Relaxed structures: Sn2Mo2S7Te

In Sn2Mo2S7Te, one Mo atom in 6 was replaced by Nb, Ta or W. All runs used one cell of 36 atoms, in which the atoms and the lattice relaxed.

Sn2Mo2S7Te (Cm), relaxed in r2SCAN:
{"group": "Cm", "cell": {"a": 12.876, "b": 6.991, "c": 7.527, "beta": 123.53}, "sites": [["Mo", "4b", 0.1128, 0.2006, 0.6303], ["S", "2a", 0.1099, 0.5, 0.8313], ["S", "2a", 0.1261, 0, 0.3927], ["S", "2a", 0.1391, 0, 0.9018], ["S", "4b", 0.3401, 0.2537, 0.8411], ["S", "4b", 0.399, 0.2605, 0.3901], ["Sn", "2a", 0.3775, 0, 0.624], ["Sn", "2a", 0.3914, 0, 0.1233], ["Te", "2a", 0.1521, 0.5, 0.4039]]}

Sn2Mo2S7Te (Cm), relaxed in PBEsol:
{"group": "Cm", "cell": {"a": 12.845, "b": 6.779, "c": 7.424, "beta": 122.47}, "sites": [["Mo", "4b", 0.1169, 0.2063, 0.6455], ["S", "2a", 0.0992, 0.5, 0.8323], ["S", "2a", 0.1212, 0, 0.3919], ["S", "2a", 0.148, 0, 0.92], ["S", "4b", 0.3346, 0.2608, 0.8304], ["S", "4b", 0.4031, 0.2683, 0.3871], ["Sn", "2a", 0.365, 0, 0.594], ["Sn", "2a", 0.3991, 0, 0.1252], ["Te", "2a", 0.1583, 0.5, 0.4106]]}

Sn2Mo2S7Te (Cm), relaxed in HSE06:
{"group": "Cm", "cell": {"a": 12.877, "b": 6.881, "c": 7.524, "beta": 123.32}, "sites": [["Mo", "4b", 0.115, 0.1999, 0.6402], ["S", "2a", 0.1037, 0.5, 0.8309], ["S", "2a", 0.1248, 0, 0.3966], ["S", "2a", 0.1425, 0, 0.9108], ["S", "4b", 0.3361, 0.2518, 0.8348], ["S", "4b", 0.4003, 0.2629, 0.3833], ["Sn", "2a", 0.3717, 0, 0.603], ["Sn", "2a", 0.3987, 0, 0.1257], ["Te", "2a", 0.1558, 0.5, 0.4161]]}

Nb substituting for Mo in Sn2Mo2S7Te (Cm), 1 in 6, relaxed in r2SCAN:
36
Lattice="-4.2387 0.0057 6.2368 8.7204 -0.0014 6.3949 -6.4852 10.4902 -0.0735" pbc="T T T"
Sn -1.952 3.5 0.748
S -2.932 8.692 2.433
S -6.55 10.439 2.35
Te 0.248 3.454 2.523
S -2.943 5.349 2.457
Sn -4.253 3.535 3.804
Sn -4.314 10.476 3.776
Mo -1.205 1.35 3.92
Mo -7.693 9.05 3.895
Mo -1.218 5.487 4.043
Nb -1.201 8.777 4.124
S -2.092 3.478 5.127
S -5.661 5.267 5.207
S -5.654 8.725 5.204
S 0.775 1.762 5.26
S 0.861 5.221 5.349
S 0.96 8.836 5.325
S 4.278 0.082 5.404
S -8.533 10.467 5.558
S 4.445 3.478 5.696
S -1.94 6.996 5.653
Sn -6.217 10.489 6.983
Sn 0.345 7.02 7.093
Te 2.558 0.02 8.736
S -0.72 5.147 8.746
S -0.745 8.778 8.744
S 5.751 1.668 8.798
S -0.685 1.805 8.759
S 2.22 3.498 8.758
S -4.311 6.94 8.836
Te 2.507 6.972 8.88
Mo 1.024 4.879 10.247
Sn -2.009 6.964 10.175
Mo 1.097 2.079 10.266
S 0.109 6.968 11.513
S 3.1 1.744 11.581

Nb substituting for Mo in Sn2Mo2S7Te (Cm), 1 in 6, relaxed in HSE06:
36
Lattice="-4.2176 0.0002 6.2434 8.6661 -0.0106 6.3944 -6.4503 10.4334 -0.0812" pbc="T T T"
Sn -1.837 3.418 0.732
S -2.997 8.618 2.273
S -2.91 5.31 2.368
S -6.516 10.396 2.409
Te 0.252 3.452 2.598
Sn -4.222 10.419 3.743
Sn -4.228 3.459 3.803
Mo -1.265 5.459 3.888
Nb -1.232 8.397 3.887
Mo -1.208 1.369 3.993
Mo -7.665 9.061 3.954
S 4.311 0.032 5.227
S 0.792 1.742 5.239
S -2.123 3.482 5.179
S -5.652 5.229 5.213
S -5.634 8.697 5.178
S 0.86 5.188 5.311
S 0.898 8.73 5.349
S -1.929 6.922 5.606
S -2.041 0.015 5.691
S 4.456 3.439 5.771
Sn 0.369 -0.001 7.084
Sn 0.333 6.956 7.078
S -0.697 1.812 8.698
S 5.783 1.643 8.775
S 2.115 3.524 8.8
S -0.757 5.186 8.823
S -4.175 6.931 8.768
S -0.758 8.711 8.78
Te 2.518 0.074 8.856
Te 2.413 6.937 8.954
Mo 1.012 2.099 10.282
Mo 0.991 4.861 10.342
Sn -1.971 6.971 10.289
S 3.032 1.688 11.55
S 0.1 6.954 11.609

Ta substituting for Mo in Sn2Mo2S7Te (Cm), 1 in 6, relaxed in r2SCAN:
36
Lattice="-4.2308 0.0014 6.2266 8.7101 0.0003 6.3887 -6.4713 10.5322 -0.0793" pbc="T T T"
Sn -1.95 3.524 0.748
S -6.515 10.466 2.34
S -2.934 8.703 2.415
Te 0.259 3.459 2.511
S -2.922 5.356 2.452
Sn -4.267 3.555 3.79
Sn -4.282 10.507 3.787
Mo -1.189 1.336 3.901
Mo -7.676 9.087 3.879
Mo -1.211 5.435 4.069
Ta -1.187 8.732 4.062
S -2.089 3.484 5.125
S -5.648 5.289 5.202
S -5.634 8.758 5.203
S 4.331 0.064 5.338
S 0.786 1.759 5.254
S 0.947 8.878 5.336
S 0.869 5.246 5.36
S -8.503 10.504 5.543
S -1.935 7.038 5.615
S 4.44 3.504 5.682
Sn -6.186 10.524 6.968
Sn 0.336 7.064 7.094
Te 2.555 0.046 8.732
S -0.693 1.8 8.735
S 2.201 3.536 8.725
S -0.758 8.82 8.744
S 5.757 1.672 8.798
S -0.741 5.189 8.752
S -4.29 6.978 8.838
Te 2.507 7.004 8.868
Mo 1.087 2.121 10.226
Mo 1.019 4.917 10.228
Sn -2.011 7.015 10.185
S 0.119 7.009 11.502
S 3.081 1.763 11.561

Ta substituting for Mo in Sn2Mo2S7Te (Cm), 1 in 6, relaxed in PBEsol:
36
Lattice="-4.1784 0.0013 6.1934 8.7063 0.0085 6.4252 -6.4365 10.2079 -0.1097" pbc="T T T"
Sn -1.872 3.401 0.727
S -6.508 10.16 2.311
S -2.883 5.259 2.4
S -2.864 8.426 2.419
Te 0.294 3.384 2.567
Sn -4.218 3.434 3.65
Sn -4.272 10.201 3.678
Mo -7.617 8.779 3.889
Mo -1.185 1.348 3.958
Mo -1.206 5.385 4.046
Ta -1.135 8.565 4.123
S -2.119 3.39 5.09
S -5.609 5.157 5.095
S -5.595 8.45 5.143
S 0.794 1.772 5.223
S 0.832 5.051 5.295
S 0.983 8.671 5.282
S 4.225 0.095 5.456
S -8.434 10.184 5.552
S -1.918 6.854 5.669
S 4.484 3.368 5.774
Sn 0.334 0.012 7.053
Sn 0.42 6.847 7.083
Te 2.641 0.018 8.726
S -0.602 1.795 8.736
S 2.227 3.372 8.737
S -0.627 4.948 8.696
S -0.652 8.599 8.716
S 5.81 1.588 8.775
S -4.263 6.782 8.752
Te 2.58 6.775 8.906
Sn -1.942 6.769 10.052
Mo 1.16 1.929 10.314
Mo 1.068 4.739 10.263
S 3.18 1.646 11.521
S 0.137 6.768 11.48

Ta substituting for Mo in Sn2Mo2S7Te (Cm), 1 in 6, relaxed in HSE06:
36
Lattice="-4.2228 0.0004 6.2471 8.665 -0.0046 6.3901 -6.4478 10.4276 -0.0736" pbc="T T T"
Sn -1.84 3.419 0.733
S -2.982 8.601 2.305
S -2.906 5.31 2.366
S -6.517 10.388 2.419
Te 0.251 3.453 2.597
Sn -4.224 10.404 3.75
Sn -4.23 3.456 3.802
Mo -1.268 5.435 3.892
Ta -1.208 8.417 3.917
Mo -1.205 1.367 4
Mo -7.668 9.055 3.965
S 4.319 0.028 5.226
S 0.792 1.74 5.238
S -2.129 3.483 5.187
S -5.656 5.227 5.212
S -5.638 8.687 5.186
S 0.864 5.192 5.314
S 0.904 8.737 5.352
S -1.931 6.931 5.607
S -2.043 0.013 5.698
S 4.452 3.443 5.768
Sn -6.094 10.424 7.011
Sn 0.33 6.955 7.081
S -0.709 1.81 8.709
S 5.782 1.649 8.776
S 2.108 3.533 8.797
S -0.763 5.185 8.816
S -4.18 6.947 8.779
S -0.761 8.712 8.778
Te 2.513 0.091 8.851
Te 2.408 6.941 8.956
Mo 1.008 2.109 10.277
Mo 0.986 4.866 10.346
Sn -1.979 6.965 10.276
S 3.025 1.695 11.547
S 0.087 6.956 11.608

W substituting for Mo in Sn2Mo2S7Te (Cm), 1 in 6, relaxed in r2SCAN:
36
Lattice="-4.2344 -0.0016 6.2405 8.6613 0.0033 6.3638 -6.444 10.4842 -0.0617" pbc="T T T"
Sn -1.926 3.483 0.751
S -2.959 5.308 2.416
S -2.952 8.654 2.432
S -0.034 -0.001 2.473
Te 0.245 3.497 2.536
Sn 2.216 0.01 3.947
Sn -4.219 3.49 3.885
Mo -1.223 5.582 3.931
W -1.207 8.4 3.935
Mo -7.655 9.081 3.893
Mo -1.21 1.404 3.951
S -2.102 3.5 5.204
S -5.621 5.26 5.231
S -5.618 8.715 5.234
S -2.082 10.471 5.185
S 0.825 1.782 5.295
S 0.815 5.225 5.288
S 0.816 8.767 5.292
S -2.025 0.002 5.647
S -2.028 7.01 5.623
S 4.423 3.49 5.699
Sn 0.285 0.01 7.053
Sn 0.293 6.989 7.067
S -0.738 1.817 8.727
S -0.738 5.169 8.728
S -4.268 7.003 8.705
S -0.737 8.808 8.735
Te 2.464 0.003 8.831
S 5.71 1.675 8.792
S 2.184 3.499 8.769
Te 2.464 6.99 8.847
Mo 1.009 2.094 10.24
Mo 1.003 4.897 10.249
Sn -1.993 6.986 10.194
S 0.121 6.99 11.514
S 3.043 1.719 11.588

W substituting for Mo in Sn2Mo2S7Te (Cm), 1 in 6, relaxed in PBEsol:
36
Lattice="-4.1383 -0.0007 6.1678 8.7154 0.0021 6.4597 -6.4246 10.188 -0.1455" pbc="T T T"
Sn -1.82 3.389 0.739
S -2.851 5.213 2.351
S -2.853 8.36 2.372
S -0.066 -0.001 2.454
Te 0.331 3.395 2.577
Sn -4.19 3.395 3.627
Sn 2.225 0.008 3.782
Mo -7.593 8.787 3.87
Mo -1.166 1.399 4.015
Mo -1.172 5.385 4.004
W -1.162 8.197 4.009
S -5.56 5.161 5.076
S -5.56 8.42 5.082
S -2.143 10.181 5.149
S 0.863 1.775 5.228
S -2.164 3.397 5.159
S 0.855 5.025 5.223
S 0.86 8.567 5.231
S -1.904 0 5.717
S -1.912 6.802 5.704
S 4.519 3.395 5.856
Sn 0.467 0.004 7.057
Sn 0.474 6.789 7.067
S -4.2 6.8 8.618
S -0.559 1.821 8.674
S -0.558 4.965 8.674
S -0.56 8.613 8.68
S 5.867 1.574 8.822
S 2.23 3.403 8.761
Te 2.624 0.008 8.882
Te 2.624 6.794 8.899
Sn -1.892 6.785 9.954
Mo 1.129 2.007 10.317
Mo 1.123 4.798 10.325
S 3.155 1.629 11.53
S 0.133 6.794 11.483

W substituting for Mo in Sn2Mo2S7Te (Cm), 1 in 6, relaxed in HSE06:
36
Lattice="-4.2269 0 6.2457 8.6663 0.0015 6.3829 -6.4455 10.3404 -0.0678" pbc="T T T"
Sn -1.848 3.438 0.76
S -2.916 5.246 2.38
S -2.923 8.527 2.407
S -0.064 0.001 2.499
Te 0.239 3.446 2.615
Sn 2.229 0.012 3.849
Sn -4.203 3.443 3.764
Mo -7.666 8.96 3.941
Mo -1.221 1.379 4.008
Mo -1.229 5.507 3.997
W -1.214 8.28 3.997
S -2.166 3.448 5.203
S -5.633 5.178 5.192
S -5.636 8.605 5.202
S -2.145 10.334 5.192
S 0.806 1.747 5.27
S 0.798 5.159 5.26
S 0.801 8.639 5.276
S -2.004 0 5.703
S -2.02 6.91 5.683
S 4.44 3.445 5.763
Sn 0.363 0.006 7.078
Sn 0.372 6.891 7.09
S -0.691 1.808 8.705
S -0.683 5.077 8.701
S -4.3 6.903 8.734
S -0.689 8.705 8.712
S 5.759 1.635 8.772
S 2.16 3.45 8.805
Te 2.465 0.01 8.92
Te 2.464 6.896 8.938
Sn -1.973 6.887 10.091
Mo 1.005 2.074 10.313
Mo 1.003 4.827 10.318
S 0.068 6.893 11.523
S 3.033 1.708 11.57
